Relaxed structures: Y3Zn2Ga

Films of Y3Zn2Ga with (110) faces were cut to different thicknesses. Each has the bulk's composition, and bare surfaces. The in-plane lattice was held at the bulk's, and all atoms relaxed.

The (110) surface of Y3Zn2Ga (P4/mmm), 5.0 Å film, relaxed in r2SCAN:
12
Lattice="10.7361 0 0 0 5.0365 0 0 0 15.4859" pbc="T T F"
Ga 5.368 0 6.376
Y 3.698 2.518 6.36
Y 7.039 2.518 6.36
Y 0 2.518 6.53
Zn 1.9 0 6.739
Zn 8.836 0 6.739
Zn 1.9 2.518 8.747
Zn 8.836 2.518 8.747
Y 0 0 8.956
Y 3.698 0 9.126
Y 7.039 0 9.126
Ga 5.368 2.518 9.11

The (110) surface of Y3Zn2Ga (P4/mmm), 5.0 Å film, relaxed in PBEsol:
12
Lattice="10.6321 0 0 0 4.9714 0 0 0 15.4859" pbc="T T F"
Y 3.608 2.486 6.32
Y 7.024 2.486 6.32
Y 0 2.486 6.503
Ga 5.316 0 6.602
Zn 1.886 0 6.783
Zn 8.747 0 6.783
Zn 1.886 2.486 8.703
Zn 8.747 2.486 8.703
Ga 5.316 2.486 8.884
Y 0 0 8.983
Y 3.608 0 9.166
Y 7.024 0 9.166

The (110) surface of Y3Zn2Ga (P4/mmm), 7.5 Å film, relaxed in r2SCAN:
18
Lattice="10.7361 0 0 0 5.0365 0 0 0 17.9719" pbc="T T F"
Ga 5.368 0 6.474
Y 0 2.518 6.488
Y 3.581 2.518 6.517
Y 7.155 2.518 6.517
Zn 1.789 0 6.557
Zn 8.948 0 6.557
Y 0 0 8.986
Y 3.539 0 8.986
Y 7.197 0 8.986
Zn 1.711 2.518 8.986
Ga 5.368 2.518 8.986
Zn 9.025 2.518 8.986
Zn 1.789 0 11.415
Zn 8.948 0 11.415
Ga 5.368 0 11.498
Y 0 2.518 11.484
Y 3.581 2.518 11.454
Y 7.155 2.518 11.454

The (110) surface of Y3Zn2Ga (P4/mmm), 7.5 Å film, relaxed in PBEsol:
18
Lattice="10.6321 0 0 0 4.9714 0 0 0 17.9719" pbc="T T F"
Ga 5.316 0 6.51
Y 0 2.486 6.533
Zn 1.773 0 6.594
Zn 8.859 0 6.594
Y 3.546 2.486 6.553
Y 7.086 2.486 6.553
Y 0 0 8.986
Y 3.505 0 8.986
Y 7.127 0 8.986
Zn 1.705 2.486 8.986
Ga 5.316 2.486 8.986
Zn 8.927 2.486 8.986
Zn 1.773 0 11.378
Zn 8.859 0 11.378
Y 0 2.486 11.439
Y 3.546 2.486 11.418
Y 7.086 2.486 11.418
Ga 5.316 0 11.461

The (110) surface of Y3Zn2Ga (P4/mmm), 9.9 Å film, relaxed in r2SCAN:
24
Lattice="10.7361 0 0 0 5.0365 0 0 0 20.4578" pbc="T T F"
Ga 5.368 0 6.428
Y 0 2.518 6.435
Y 3.613 2.518 6.429
Y 7.123 2.518 6.429
Zn 1.819 0 6.581
Zn 8.917 0 6.581
Zn 1.717 2.518 8.891
Ga 5.368 2.518 8.947
Zn 9.019 2.518 8.891
Y 0 0 9.027
Y 3.556 0 9.05
Y 7.181 0 9.05
Y 0 2.518 11.431
Y 3.556 2.518 11.408
Y 7.181 2.518 11.408
Ga 5.368 0 11.511
Zn 1.717 0 11.567
Zn 9.019 0 11.567
Zn 1.819 2.518 13.877
Zn 8.917 2.518 13.877
Y 0 0 14.022
Y 3.613 0 14.028
Y 7.123 0 14.028
Ga 5.368 2.518 14.03

The (110) surface of Y3Zn2Ga (P4/mmm), 9.9 Å film, relaxed in PBEsol:
24
Lattice="10.6321 0 0 0 4.9714 0 0 0 20.4578" pbc="T T F"
Ga 5.316 0 6.5
Y 0 2.486 6.488
Y 3.568 2.486 6.486
Y 7.065 2.486 6.486
Zn 1.807 0 6.635
Zn 8.825 0 6.635
Zn 1.706 2.486 8.911
Zn 8.927 2.486 8.911
Y 0 0 9.044
Ga 5.316 2.486 8.952
Y 3.521 0 9.075
Y 7.111 0 9.075
Y 0 2.486 11.413
Y 3.521 2.486 11.383
Y 7.111 2.486 11.383
Zn 1.706 0 11.547
Ga 5.316 0 11.505
Zn 8.927 0 11.547
Zn 1.807 2.486 13.823
Zn 8.825 2.486 13.823
Y 0 0 13.97
Y 3.568 0 13.972
Y 7.065 0 13.972
Ga 5.316 2.486 13.958
